Crystal record: KYCr2O6 (P-6m2)

This crystal was built from RbYMn2O6 (P-6m2; itself made from BaMnO3 by substitution) by replacing Rb by K, then replacing Mn by Cr.

Method
PBE: plane-wave DFT (VASP), gave the structure
MACE-MPA-0: machine-learned potential, relaxed for itself

Computing times, on virtual CPUs of a shared server
Method | k-points | One run
PBE (VASP) | 7×7×6 | 3.4 min on 2 CPUs
MACE-MPA-0 | n/a | under 1 s on 1 CPU
One run is the wall time to compute the 10-atom cell from scratch, at fixed geometry with those k-points, plus any analysis of its bands, orbitals and charges, which differs between methods.

A machine-learned potential finds that this structure, once disturbed, distorts and gains at least 231 meV per atom. The density of states is a broadened average over interpolated bands, and can be 20% or more from the value at the Fermi level itself. PBE often misses the gap of magnetic compounds like this one. The spins were started parallel, and another order may lie lower.

Structure
The crystal is hexagonal, P-6m2 (No. 187), with a = 5.364 Å, c = 4.730 Å. Its sites are O 3k (0.3282, 0.1641, 1/2), 3j (0.1578, 0.3157, 0); Cr 2g (0, 0, 0.259); K 1d (1/3, 2/3, 1/2); Y 1e (2/3, 1/3, 0).

Stability
At 0 K, MACE-MPA-0 finds it unstable, with imaginary vibration at the zone centre (down to 246i cm⁻¹).

Properties
Property | Method and value
Formation energy (eV/atom) | PBE gives −2.057
Spin moment per atom (μB) | PBE gives 0.30
Volume per atom (Å³) | PBE gives 11.79, MACE-MPA-0 gives 12.10
Density of states at E_F (states/eV per atom) | PBE gives 0.43

It has no band gap in PBE, and the states at the Fermi level are mainly Cr d and O p.